Relaxed structures: Ge3HfO8

In Ge3HfO8, every Hf atom was replaced by Ti or Sn. Each began in the structure of Ge3HfO8, and the atoms and the lattice relaxed within its symmetry.

Ge3HfO8 (P2/m), relaxed in PBEsol (GPAW):
{"group": "P2/m", "cell": {"a": 4.535, "b": 2.976, "c": 9.106, "beta": 90.26}, "sites": [["Ge", "1e", 0.5, 0.5, 0], ["Ge", "2m", 0, 0, 0.7634], ["Hf", "1h", 0.5, 0.5, 0.5], ["O", "2m", 0.2845, 0, 0.3912], ["O", "2m", 0.3121, 0, 0.9049], ["O", "2n", 0.1873, 0.5, 0.669], ["O", "2n", 0.1925, 0.5, 0.1427]]}

Ge3TiO8 (P2/m), held on the lattice of Ge3HfO8, relaxed in r2SCAN (VASP):
{"group": "P2/m", "cell": {"a": 4.51, "b": 2.967, "c": 9.06, "beta": 90.35}, "sites": [["Ge", "1e", 0.5, 0.5, 0], ["Ge", "2m", 0.0002, 0, 0.2446], ["O", "2m", 0.2996, 0, 0.3999], ["O", "2m", 0.3085, 0, 0.9044], ["O", "2n", 0.1893, 0.5, 0.6602], ["O", "2n", 0.194, 0.5, 0.1493], ["Ti", "1h", 0.5, 0.5, 0.5]]}

Ge3TiO8 (P2/m), held on the lattice of Ge3HfO8, relaxed in PBEsol (GPAW):
{"group": "P2/m", "cell": {"a": 4.533, "b": 2.976, "c": 9.109, "beta": 90.26}, "sites": [["Ge", "1e", 0.5, 0.5, 0], ["Ge", "2m", 0.0004, 0, 0.2452], ["O", "2m", 0.3009, 0, 0.4009], ["O", "2m", 0.3093, 0, 0.9043], ["O", "2n", 0.1902, 0.5, 0.6596], ["O", "2n", 0.1931, 0.5, 0.1498], ["Ti", "1h", 0.5, 0.5, 0.5]]}
